Relaxed structures: IrCo5Al2

In IrCo5Al2, every Al atom was replaced by Ag or Pt. Each began in the structure of IrCo5Al2, and the atoms and the lattice relaxed within its symmetry.

IrCo5Al2 (Amm2), spin-polarized, relaxed in PBEsol:
{"group": "Amm2", "cell": {"a": 4.1, "b": 5.059, "c": 8.933}, "sites": [["Al", "2a", 0, 0, 0.3339], ["Al", "2b", 0.5, 0, 0.6696], ["Co", "2a", 0, 0, 0.836], ["Co", "4d", 0, 0.2429, 0.5775], ["Co", "4e", 0.5, 0.2476, 0.9188], ["Ir", "2b", 0.5, 0, 0.1679]]}

IrCo5Pt2 (Amm2), spin-polarized, relaxed in PBEsol:
{"group": "Amm2", "cell": {"a": 4.168, "b": 5.272, "c": 8.914}, "sites": [["Co", "2a", 0, 0, 0.8399], ["Co", "4d", 0, 0.2383, 0.0809], ["Co", "4e", 0.5, 0.2364, 0.9164], ["Ir", "2b", 0.5, 0, 0.1616], ["Pt", "2a", 0, 0, 0.3417], ["Pt", "2b", 0.5, 0, 0.6622]]}
